Relaxed structures: NaFeS2O8

One point defect at a time was put into NaFeS2O8: S vacancy; Fe-on-S antisite; H interstitial. The perfect cell has 36 atoms. Its lattice was held, and the atoms relaxed.

NaFeS2O8 (C2/m), spin-polarized, not the ground state, relaxed in r2SCAN:
{"group": "C2/m", "cell": {"a": 8.021, "b": 5.203, "c": 7.08, "beta": 91.53}, "sites": [["Fe", "2c", 0, 0, 0.5], ["Na", "2a", 0, 0, 0], ["O", "4i", 0.2171, 0.5, 0.095], ["O", "4i", 0.2392, 0, 0.5612], ["O", "8j", 0.0318, 0.2673, 0.295], ["S", "4i", 0.1402, 0.5, 0.2764]]}

NaFeS2O8 (C2/m), spin-polarized, not the ground state, relaxed in r2SCAN+rVV10:
{"group": "C2/m", "cell": {"a": 7.935, "b": 5.197, "c": 6.949, "beta": 92.26}, "sites": [["Fe", "2c", 0, 0, 0.5], ["Na", "2a", 0, 0, 0], ["O", "4i", 0.2134, 0.5, 0.0894], ["O", "4i", 0.2425, 0, 0.559], ["O", "8j", 0.0265, 0.267, 0.291], ["S", "4i", 0.1359, 0.5, 0.2732]]}

A neutral S vacancy in NaFeS2O8 (C2/m), 36-atom cell, spin-polarized, not the ground state, relaxed in r2SCAN:
35
Lattice="-8.0213 0 0.0059 3.8266 -2.6016 7.0749 -4.0107 7.8048 0.003" pbc="T T T"
Na -4.074 2.699 0.08
Na -4.016 7.686 0.058
O -2.319 0.137 0.682
O -2.385 5.06 0.681
O -6.217 2.615 0.779
S -2.965 0.06 1.976
S -6.889 2.596 2.048
S -2.986 5.134 1.997
O -7.74 1.355 2.135
O -7.81 3.781 2.132
O -3.831 6.366 2.119
O -7.787 6.604 2.069
O -3.857 1.234 2.159
O -3.858 3.944 2.207
O -2.004 0.037 3.106
O -1.987 5.18 3.09
O -6.02 2.611 3.24
Fe -8.11 5.209 3.516
Fe -0.119 0.011 3.562
Fe -4.085 2.584 3.718
O -6.14 -0.176 3.939
O -2.143 2.659 3.954
O -6.246 5.299 4.059
O -4.282 1.559 4.945
O -0.351 1.412 4.995
O -0.334 3.826 4.998
O -4.348 4.155 5.025
O -4.61 -1.309 5.096
O -0.475 -1.25 5.098
O -5.799 -0.68 5.13
S -1.222 2.629 5.12
S -5.29 5.288 5.197
O -1.874 2.63 6.406
O -5.942 5.22 6.481
Na -4.197 2.699 7.066

A neutral S vacancy in NaFeS2O8 (C2/m), 36-atom cell, spin-polarized, not the ground state, relaxed in PBEsol:
35
Lattice="-8.0725 0 -0.0283 3.8813 -2.6014 7.1951 -4.0362 7.8043 -0.0141" pbc="T T T"
Na -4.043 7.683 0.045
Na -4.097 2.703 0.055
O -2.308 0.114 0.697
O -2.381 5.053 0.696
O -6.217 2.619 0.803
S -2.952 0.056 2.002
S -2.977 5.13 2.024
S -6.889 2.593 2.082
O -3.83 6.364 2.146
O -7.813 6.599 2.091
O -3.84 1.242 2.177
O -7.74 1.343 2.164
O -7.823 3.777 2.168
O -3.852 3.931 2.237
O -1.976 0.036 3.132
O -1.964 5.178 3.116
O -6.012 2.61 3.281
Fe -8.147 5.21 3.529
Fe -0.102 0.007 3.614
Fe -4.083 2.594 3.739
O -6.186 -0.188 3.968
O -2.159 2.67 3.987
O -6.3 5.311 4.102
O -0.357 1.414 5.041
O -4.288 1.569 4.975
O -4.66 -1.323 5.143
O -0.35 3.837 5.059
O -4.386 4.155 5.066
O -0.481 -1.237 5.157
O -5.839 -0.68 5.172
S -1.239 2.631 5.167
S -5.328 5.296 5.239
O -1.903 2.619 6.456
O -5.98 5.232 6.534
Na -4.209 2.708 7.133

A neutral S vacancy in NaFeS2O8 (C2/m), 36-atom cell, spin-polarized, not the ground state, relaxed in r2SCAN+rVV10:
35
Lattice="-7.935 0 0.0554 3.7417 -2.5984 6.9177 -3.9675 7.7952 0.0277" pbc="T T T"
Na -4.016 2.696 0.107
Na -3.972 7.693 0.081
O -2.314 0.147 0.652
O -2.384 5.042 0.659
O -6.182 2.616 0.756
S -2.974 0.063 1.937
S -6.86 2.594 2.022
S -2.996 5.128 1.968
O -7.751 6.596 2.047
O -3.869 1.236 2.115
O -7.715 1.355 2.106
O -7.78 3.782 2.106
O -3.836 6.365 2.078
O -3.876 3.945 2.18
O -2.03 0.037 3.083
O -2.012 5.177 3.075
O -6.002 2.604 3.224
Fe -0.14 0.014 3.495
Fe -8.042 5.207 3.5
Fe -4.068 2.576 3.676
O -6.071 -0.165 3.889
O -2.125 2.652 3.883
O -6.173 5.284 4.003
O -0.34 1.407 4.931
O -4.244 1.539 4.897
O -0.322 3.821 4.928
O -4.544 -1.294 5.049
O -0.455 -1.258 5.028
O -4.294 4.135 4.994
O -5.732 -0.659 5.084
S -1.211 2.626 5.053
S -5.231 5.274 5.154
O -1.864 2.631 6.338
O -5.895 5.214 6.432
Na -4.195 2.66 6.969

A neutral Fe-on-S antisite in NaFeS2O8 (C2/m), 36-atom cell, spin-polarized, not the ground state, relaxed in r2SCAN:
36
Lattice="-8.0213 0 0.0059 3.8266 -2.6016 7.0749 -4.0107 7.8048 0.003" pbc="T T T"
Na -7.995 5.33 0.007
Na -3.989 7.68 0.005
O -2.303 -0.021 0.673
O -6.337 2.573 0.653
O -10.293 5.247 0.683
S -6.963 2.595 1.95
S -2.966 0.002 1.952
S -2.927 5.208 1.959
O -3.825 1.22 2.069
O -7.856 1.399 2.095
O -7.812 3.82 2.079
O -3.78 3.983 2.061
O -3.833 6.398 2.097
O -7.853 6.603 2.099
O -2.038 0.005 3.109
O -6.005 2.582 3.082
O -1.999 5.218 3.113
Fe -0.14 0.001 3.511
Fe -4.082 2.618 3.538
Fe -8.095 5.186 3.554
O -2.16 2.616 3.939
O -6.171 5.188 3.934
O -6.291 0.001 3.956
O -4.314 -1.378 5.042
O -0.42 -1.348 5.002
O -0.418 1.347 5.005
O -4.311 1.377 5.028
O -0.317 3.756 4.962
O -4.327 4.047 4.951
S -1.243 2.591 5.103
S -5.253 5.211 5.099
Fe -5.236 0.002 5.21
O -1.9 2.638 6.384
O -5.91 5.157 6.379
O 2.062 0.011 6.613
Na -0.303 -0.003 7.075

A neutral Fe-on-S antisite in NaFeS2O8 (C2/m), 36-atom cell, spin-polarized, not the ground state, relaxed in PBEsol:
36
Lattice="-8.0725 0 -0.0283 3.8813 -2.6014 7.1951 -4.0362 7.8043 -0.0141" pbc="T T T"
O -2.282 -0.013 0.695
O -6.339 2.57 0.672
O -10.338 5.244 0.674
S -2.953 0.002 1.98
S -6.969 2.593 1.977
S -2.916 5.21 1.997
O -3.817 1.224 2.099
O -7.874 1.394 2.118
O -7.825 3.823 2.103
O -3.776 3.981 2.105
O -3.829 6.407 2.129
O -7.865 6.593 2.102
O -2.016 0.003 3.145
O -6.006 2.573 3.114
O -1.974 5.229 3.15
Fe -0.13 0.002 3.554
Fe -4.087 2.619 3.581
Fe -8.124 5.185 3.575
O -6.385 0.001 4.035
O -2.174 2.625 3.974
O -6.21 5.179 3.953
O -4.338 -1.382 5.04
O -4.334 1.38 5.029
O -0.322 3.76 5.02
O -4.357 4.043 4.995
O -0.436 -1.34 5.058
O -0.435 1.339 5.062
S -5.294 5.21 5.132
Fe -5.263 0.002 5.243
S -1.258 2.592 5.152
O -1.93 2.644 6.436
O -5.965 5.153 6.415
O 2.135 0.011 6.716
Na -0.246 -0.003 7.179
Na -4.177 2.707 7.166
Na -0.145 5.092 7.173

A neutral Fe-on-S antisite in NaFeS2O8 (C2/m), 36-atom cell, spin-polarized, not the ground state, relaxed in r2SCAN+rVV10:
36
Lattice="-7.935 0 0.0554 3.7417 -2.5984 6.9177 -3.9675 7.7952 0.0277" pbc="T T T"
Na -4.09 2.593 0.029
Na -3.943 7.677 0.034
Na -7.905 5.315 0.062
O -2.307 -0.023 0.641
O -6.305 2.574 0.635
O -10.215 5.241 0.695
S -2.978 0.003 1.916
S -6.934 2.593 1.93
S -2.94 5.2 1.919
O -3.837 1.221 2.027
O -3.792 3.973 2.018
O -7.826 1.395 2.071
O -7.784 3.818 2.058
O -3.849 6.388 2.057
O -7.824 6.596 2.087
O -2.062 0.007 3.083
O -5.986 2.579 3.071
O -2.022 5.21 3.081
Fe -0.159 0.002 3.443
Fe -4.061 2.614 3.498
Fe -8.029 5.18 3.538
O -6.217 0 3.895
O -2.135 2.613 3.864
O -6.103 5.182 3.884
O -0.402 -1.345 4.934
O -0.397 1.346 4.935
O -0.302 3.755 4.898
O -4.269 4.041 4.911
O -4.26 -1.375 5
O -4.26 1.378 4.988
S -1.226 2.587 5.036
S -5.194 5.206 5.057
Fe -5.183 0.002 5.167
O -1.885 2.63 6.315
O -5.854 5.155 6.335
O 2.014 0.009 6.513

A neutral H interstitial in NaFeS2O8 (C2/m), 36-atom cell, spin-polarized, not the ground state, relaxed in r2SCAN:
37
Lattice="-8.0213 0 0.0059 3.8266 -2.6016 7.0749 -4.0107 7.8048 0.003" pbc="T T T"
Na -7.724 0.256 0.053
H -6.057 6.765 0.205
O -2.115 -0.109 0.586
O -6.303 2.584 0.647
O -10.289 5.259 0.644
S -2.895 -0.025 1.94
O -3.629 1.234 1.87
S -2.902 5.263 1.932
S -6.91 2.622 1.959
O -7.759 6.593 1.981
O -7.81 1.443 2.132
O -7.744 3.855 2.089
O -3.772 4.048 2.058
O -3.768 6.473 2.062
O -1.959 -0.005 3.05
O -5.933 2.604 3.068
O -1.953 5.256 3.069
Fe -4.037 2.694 3.526
Fe -0.021 0.029 3.586
Fe -8.075 5.178 3.58
O -6.142 0.043 3.989
O -2.13 2.661 3.991
O -6.147 5.225 4.021
O -4.268 1.201 4.919
O -0.303 -1.373 5.009
O -4.357 -1.208 5.008
O -4.329 4.008 5.024
S -5.177 0.034 5.11
O -0.458 1.413 5.148
O -0.342 3.841 5.083
S -5.188 5.227 5.149
S -1.253 2.667 5.18
O -5.8 0.103 6.415
O -1.994 2.767 6.445
O -5.802 5.236 6.452
Na -4.333 2.318 7.018
Na -0.143 0.079 7.064

A neutral H interstitial in NaFeS2O8 (C2/m), 36-atom cell, spin-polarized, not the ground state, relaxed in PBEsol:
37
Lattice="-8.0725 0 -0.0283 3.8813 -2.6014 7.1951 -4.0362 7.8043 -0.0141" pbc="T T T"
Na -7.783 0.316 0.027
H -6.074 6.717 0.153
O -2.084 -0.143 0.601
O -10.32 5.263 0.647
O -6.333 2.576 0.653
O -3.604 1.233 1.873
S -2.872 -0.038 1.953
S -6.927 2.62 1.982
S -2.884 5.264 1.977
O -7.777 6.58 1.991
O -7.762 3.861 2.11
O -3.758 4.038 2.097
O -3.757 6.478 2.109
O -7.833 1.437 2.164
O -1.934 -0.009 3.076
O -5.929 2.602 3.083
O -1.929 5.255 3.121
Fe -0.016 0.022 3.64
Fe -4.047 2.702 3.561
Fe -8.11 5.183 3.594
O -6.199 0.051 4.033
O -6.192 5.226 4.037
O -2.152 2.667 4.051
O -4.297 1.213 4.948
O -4.387 -1.209 5.036
O -4.361 4.006 5.049
O -0.318 -1.361 5.062
S -5.21 0.039 5.144
O -0.337 3.849 5.13
O -0.484 1.408 5.23
S -1.263 2.68 5.24
S -5.231 5.227 5.176
O -5.818 0.108 6.467
O -2.008 2.807 6.518
O -5.851 5.228 6.484
Na -4.33 2.281 7.104
Na -0.11 0.075 7.17

A neutral H interstitial in NaFeS2O8 (C2/m), 36-atom cell, spin-polarized, not the ground state, relaxed in r2SCAN+rVV10:
37
Lattice="-7.935 0 0.0554 3.7417 -2.5984 6.9177 -3.9675 7.7952 0.0277" pbc="T T T"
Na -7.631 0.203 0.095
H -5.992 6.756 0.221
O -2.124 -0.099 0.562
O -6.251 2.58 0.646
O -10.226 5.259 0.653
O -3.647 1.231 1.847
S -2.906 -0.026 1.91
S -6.878 2.619 1.948
S -2.924 5.255 1.892
O -3.791 4.039 2.015
O -3.794 6.464 2.023
O -7.724 6.579 1.965
O -7.781 1.44 2.111
O -7.714 3.851 2.069
O -1.986 -0.008 3.034
O -1.982 5.251 3.034
O -5.923 2.603 3.077
Fe -0.039 0.033 3.517
Fe -4.018 2.68 3.482
Fe -8.008 5.175 3.559
O -6.067 0.042 3.918
O -2.102 2.663 3.908
O -6.075 5.219 3.973
O -0.279 -1.37 4.941
O -4.211 1.199 4.88
O -4.304 -1.209 4.967
O -0.33 3.845 5.02
O -4.265 4 4.985
S -5.125 0.033 5.061
O -0.437 1.415 5.069
S -1.237 2.666 5.105
S -5.123 5.221 5.106
O -5.769 0.103 6.354
O -1.983 2.757 6.368
O -5.736 5.232 6.41
Na -0.186 0.068 6.932
Na -4.341 2.371 6.913
